Relaxed structures: Ag4Cl3Br

A uniaxial stress strained Ag4Cl3Br along [001]. Positive strain is tensile. The atoms and the rest of the lattice relaxed, so that the only stress is the imposed one.

Ag4Cl3Br (I-42m), relaxed in r2SCAN+D3(BJ)-ATM:
{"group": "I-42m", "cell": {"a": 6.02, "c": 12.032}, "sites": [["Ag", "8i", 0.242, 0.242, 0.6288], ["Br", "2a", 0, 0, 0], ["Cl", "2b", 0, 0, 0.5], ["Cl", "4d", 0, 0.5, 0.25]]}

Ag4Cl3Br (I-42m), -1.5% uniaxial strain along [001], relaxed in r2SCAN:
{"group": "I-42m", "cell": {"a": 6.095, "c": 11.92}, "sites": [["Ag", "8i", 0.2423, 0.2423, 0.6289], ["Br", "2a", 0, 0, 0], ["Cl", "2b", 0, 0, 0.5], ["Cl", "4d", 0, 0.5, 0.25]]}

Ag4Cl3Br (I-42m), -1.5% uniaxial strain along [001], relaxed in PBEsol:
{"group": "I-42m", "cell": {"a": 5.99, "c": 11.718}, "sites": [["Ag", "8i", 0.2426, 0.2426, 0.6287], ["Br", "2a", 0, 0, 0], ["Cl", "2b", 0, 0, 0.5], ["Cl", "4d", 0, 0.5, 0.25]]}

Ag4Cl3Br (I-42m), -0.75% uniaxial strain along [001], relaxed in r2SCAN:
{"group": "I-42m", "cell": {"a": 6.072, "c": 12.011}, "sites": [["Ag", "8i", 0.2422, 0.2422, 0.6288], ["Br", "2a", 0, 0, 0], ["Cl", "2b", 0, 0, 0.5], ["Cl", "4d", 0, 0.5, 0.25]]}

Ag4Cl3Br (I-42m), -0.75% uniaxial strain along [001], relaxed in PBEsol:
{"group": "I-42m", "cell": {"a": 5.969, "c": 11.807}, "sites": [["Ag", "8i", 0.2425, 0.2425, 0.6287], ["Br", "2a", 0, 0, 0], ["Cl", "2b", 0, 0, 0.5], ["Cl", "4d", 0, 0.5, 0.25]]}

Ag4Cl3Br (I-42m), +0.75% uniaxial strain along [001], relaxed in r2SCAN:
{"group": "I-42m", "cell": {"a": 6.028, "c": 12.192}, "sites": [["Ag", "8i", 0.2421, 0.2421, 0.6287], ["Br", "2a", 0, 0, 0], ["Cl", "2b", 0, 0, 0.5], ["Cl", "4d", 0, 0.5, 0.25]]}

Ag4Cl3Br (I-42m), +0.75% uniaxial strain along [001], relaxed in PBEsol:
{"group": "I-42m", "cell": {"a": 5.926, "c": 11.985}, "sites": [["Ag", "8i", 0.2424, 0.2424, 0.6286], ["Br", "2a", 0, 0, 0], ["Cl", "2b", 0, 0, 0.5], ["Cl", "4d", 0, 0.5, 0.25]]}

Ag4Cl3Br (I-42m), +1.5% uniaxial strain along [001], relaxed in r2SCAN:
{"group": "I-42m", "cell": {"a": 6.005, "c": 12.283}, "sites": [["Ag", "8i", 0.242, 0.242, 0.6286], ["Br", "2a", 0, 0, 0], ["Cl", "2b", 0, 0, 0.5], ["Cl", "4d", 0, 0.5, 0.25]]}

Ag4Cl3Br (I-42m), +1.5% uniaxial strain along [001], relaxed in PBEsol:
{"group": "I-42m", "cell": {"a": 5.904, "c": 12.074}, "sites": [["Ag", "8i", 0.2423, 0.2423, 0.6285], ["Br", "2a", 0, 0, 0], ["Cl", "2b", 0, 0, 0.5], ["Cl", "4d", 0, 0.5, 0.25]]}

Ag4Cl3Br (I-42m), +1.5% uniaxial strain along [001], relaxed in r2SCAN+D3(BJ)-ATM:
{"group": "I-42m", "cell": {"a": 5.973, "c": 12.217}, "sites": [["Ag", "8i", 0.2419, 0.2419, 0.6287], ["Br", "2a", 0, 0, 0], ["Cl", "2b", 0, 0, 0.5], ["Cl", "4d", 0, 0.5, 0.25]]}

Ag4Cl3Br (I-42m), +1.5% uniaxial strain along [001], other dimensions held, relaxed in r2SCAN:
{"group": "I-42m", "cell": {"a": 6.049, "c": 12.283}, "sites": [["Ag", "8i", 0.2422, 0.2422, 0.6286], ["Br", "2a", 0, 0, 0], ["Cl", "2b", 0, 0, 0.5], ["Cl", "4d", 0, 0.5, 0.25]]}

Ag4Cl3Br (I-42m), +1.5% uniaxial strain along [001], other dimensions held, relaxed in PBEsol:
{"group": "I-42m", "cell": {"a": 5.948, "c": 12.074}, "sites": [["Ag", "8i", 0.2426, 0.2426, 0.6285], ["Br", "2a", 0, 0, 0], ["Cl", "2b", 0, 0, 0.5], ["Cl", "4d", 0, 0.5, 0.25]]}
